Computed properties of CaHfFe4 (F-43m)

CaHfFe4 was derived from CaZrFe4 (F-43m; itself made from YFe2 by substitution) by replacing Zr by Hf.

Method
We optimised the atoms and lattice with plane-wave PBEsol in GPAW, keeping the symmetry. For comparison we relaxed it with the machine-learned potential MACE-MPA-0.

Computing times, on virtual CPUs of a shared server
Method | k-points | One run
PBEsol (GPAW) | 10×10×10 | 1.8 min on 6 CPUs
MACE-MPA-0 | n/a | under 1 s on 1 CPU
One run is the wall time to compute the 6-atom cell from scratch, at fixed geometry with those k-points, plus any analysis of its bands, orbitals and charges, which differs between methods.

The density of states is a broadened average over interpolated bands, and can be 20% or more from the value at the Fermi level itself. Bulk CaHfFe4 was computed with parallel spins. At its relaxed geometry under PBEsol, one antiparallel start ends about 145 meV per magnetic atom higher, and no other order was tried.

Properties
Formation energy (eV/atom): PBEsol gives 0.015, MACE-MPA-0 gives 0.020
Spin moment per atom (μB): PBEsol gives 0.91
Volume per atom (Å³): PBEsol gives 14.20, MACE-MPA-0 gives 15.21
Bulk modulus (GPa): MACE-MPA-0 gives 114
Density of states at E_F (states/eV per atom): PBEsol gives 0.79

It has no band gap in PBEsol, and the states at the Fermi level are mainly Fe d.

Stability
At 0 K, MACE-MPA-0 finds no imaginary vibration in a supercell of 48 atoms.

Structure
The crystal is cubic (F-43m). Its primitive cell in fractional coordinates:
a, b, c = 4.939, 4.939, 4.939 Å; α, β, γ = 60°, 60°, 60°
Ca 0.5 0.5 0.5
Fe 0.8754 0.3737 0.8754
Fe 0.8754 0.8754 0.3737
Fe 0.3737 0.8754 0.8754
Fe 0.8754 0.8754 0.8754
Hf 0.25 0.25 0.25